Crystal record: LuScZnIn (I4/mmm)

This crystal was derived from Sc2ZnIn (P4/mmm) by replacing 50% of the Sc by Lu in an ordered pattern.

Our DFT code relaxed the cell in r2SCAN, with our DFT code's soft PAW datasets, plane waves to 500 eV, Gaussian smearing of 0.1 eV. A copy was also relaxed with the hybrid HSE06 (our DFT code), PBEsol (our DFT code) and the machine-learned potential PET-OMAD-S.

Computing times, on virtual CPUs of a shared AMD EPYC server
Method | k-points | One run
r2SCAN (our DFT code) | 8×8×8 | 67 s on 1 CPU
PBEsol (our DFT code) | 8×8×8 | 52 s on 1 CPU
SCAN+rVV10 (VASP) | 8×8×8 | not given
r2SCAN+D3(BJ)-ATM (our DFT code) | 8×8×8 | 49 s on 1 CPU
HSE12s (our DFT code) | 7×7×7 | 84 s on 8 CPUs
HSE06 (our DFT code) | 7×7×7 | 49 s on 8 CPUs
PET-OMAD-S | n/a | under 1 s on 1 CPU
One run is the wall time to compute the 8-atom cell from scratch, at fixed geometry with those k-points, plus any analysis of its bands, orbitals and charges, which differs between methods.

HSE06 tends to make a metal's bands too wide and its moments too large, so a GGA is often nearer to measurement. The density of states is a broadened average over interpolated bands, and can be 20% or more from the value at the Fermi level itself.

The crystal is tetragonal (I4/mmm). Its primitive cell in fractional coordinates:
a, b, c = 4.921, 4.921, 7.899 Å; α, β, γ = 108.15°, 108.15°, 90°
Lu 0.1125 0.1125 0.2251
Lu 0.3875 0.3875 0.7749
Sc 0.6172 0.6172 0.2344
Sc 0.8828 0.8828 0.7656
Zn 0 0.5 0
Zn 0.5 0 0
In 0.25 0.75 0.5
In 0.75 0.25 0.5

At 0 K, r2SCAN finds no imaginary vibration at the zone centre. Its r2SCAN energy of mixing from Sc2ZnIn and Lu2ZnIn in the P4/mmm structure is +6 meV/atom.

Property | r2SCAN | HSE06 | PBEsol | PET-OMAD-S
Formation energy (eV/atom) | −0.469 | −0.443 | −0.418 | −0.423
Volume per atom (Å³) | 21.46 | 21.88 | 20.86 | 21.02
Bulk modulus (GPa) | n/a | 70 | 76 | 70
Density of states within 0.4 eV of E_F (states/eV per atom) | 0.59 | 0.48 | 0.66 | n/a
Shear modulus (GPa) | n/a | 40 | 39 | 29
Debye temperature from elasticity (K) | n/a | 270 | 268 | 232

It has no band gap in r2SCAN, and the states at the Fermi level are mainly Sc d and Lu d. It has none in HSE12s or HSE06 either.